Relaxed structures: Ir

A uniaxial stress strained pure Ir along [111]. Positive strain is tensile. The atoms and the rest of the lattice relaxed, so that the only stress is the imposed one.

Ir (Fm-3m), relaxed in r2SCAN+D3(BJ) (our DFT code):
{"group": "Fm-3m", "cell": {"a": 3.832}, "sites": [["Ir", "4a", 0, 0, 0]]}

Ir (Fm-3m), -0.75% uniaxial strain along [111], relaxed in r2SCAN (our DFT code):
{"group": "R-3m", "cell": {"a": 2.724, "c": 6.61}, "sites": [["Ir", "3a", 0, 0, 0]]}

Ir (Fm-3m), -0.75% uniaxial strain along [111], relaxed in PBEsol (our DFT code):
{"group": "R-3m", "cell": {"a": 2.714, "c": 6.586}, "sites": [["Ir", "3a", 0, 0, 0]]}

Ir (Fm-3m), -0.75% uniaxial strain along [111], relaxed in LDA (VASP):
{"group": "R-3m", "cell": {"a": 2.709, "c": 6.575}, "sites": [["Ir", "3a", 0, 0, 0]]}

Ir (Fm-3m), -0.75% uniaxial strain along [111], relaxed in r2SCAN+D3(BJ) (our DFT code):
{"group": "R-3m", "cell": {"a": 2.714, "c": 6.587}, "sites": [["Ir", "3a", 0, 0, 0]]}

Ir (Fm-3m), -1.5% uniaxial strain along [111], relaxed in r2SCAN (our DFT code):
{"group": "R-3m", "cell": {"a": 2.728, "c": 6.56}, "sites": [["Ir", "3a", 0, 0, 0]]}

Ir (Fm-3m), -1.5% uniaxial strain along [111], relaxed in PBEsol (our DFT code):
{"group": "R-3m", "cell": {"a": 2.718, "c": 6.536}, "sites": [["Ir", "3a", 0, 0, 0]]}

Ir (Fm-3m), -1.5% uniaxial strain along [111], relaxed in LDA (VASP):
{"group": "R-3m", "cell": {"a": 2.714, "c": 6.525}, "sites": [["Ir", "3a", 0, 0, 0]]}

Ir (Fm-3m), -1.5% uniaxial strain along [111], relaxed in r2SCAN+D3(BJ) (our DFT code):
{"group": "R-3m", "cell": {"a": 2.719, "c": 6.538}, "sites": [["Ir", "3a", 0, 0, 0]]}

Ir (Fm-3m), -2.25% uniaxial strain along [111], relaxed in r2SCAN (our DFT code):
{"group": "R-3m", "cell": {"a": 2.733, "c": 6.51}, "sites": [["Ir", "3a", 0, 0, 0]]}

Ir (Fm-3m), -2.25% uniaxial strain along [111], relaxed in PBEsol (our DFT code):
{"group": "R-3m", "cell": {"a": 2.723, "c": 6.487}, "sites": [["Ir", "3a", 0, 0, 0]]}

Ir (Fm-3m), -2.25% uniaxial strain along [111], relaxed in LDA (VASP):
{"group": "R-3m", "cell": {"a": 2.719, "c": 6.475}, "sites": [["Ir", "3a", 0, 0, 0]]}

Ir (Fm-3m), -2.25% uniaxial strain along [111], relaxed in r2SCAN+D3(BJ) (our DFT code):
{"group": "R-3m", "cell": {"a": 2.724, "c": 6.488}, "sites": [["Ir", "3a", 0, 0, 0]]}

Ir (Fm-3m), -2.25% uniaxial strain along [111], other dimensions held, relaxed in r2SCAN (our DFT code):
{"group": "R-3m", "cell": {"a": 2.719, "c": 6.51}, "sites": [["Ir", "3a", 0, 0, 0]]}

Ir (Fm-3m), -2.25% uniaxial strain along [111], other dimensions held, relaxed in PBEsol (our DFT code):
{"group": "R-3m", "cell": {"a": 2.709, "c": 6.487}, "sites": [["Ir", "3a", 0, 0, 0]]}

Ir (Fm-3m), -2.25% uniaxial strain along [111], other dimensions held, relaxed in LDA (VASP):
{"group": "R-3m", "cell": {"a": 2.704, "c": 6.475}, "sites": [["Ir", "3a", 0, 0, 0]]}

Ir (Fm-3m), -2.25% uniaxial strain along [111], other dimensions held, relaxed in r2SCAN+D3(BJ) (our DFT code):
{"group": "R-3m", "cell": {"a": 2.71, "c": 6.488}, "sites": [["Ir", "3a", 0, 0, 0]]}
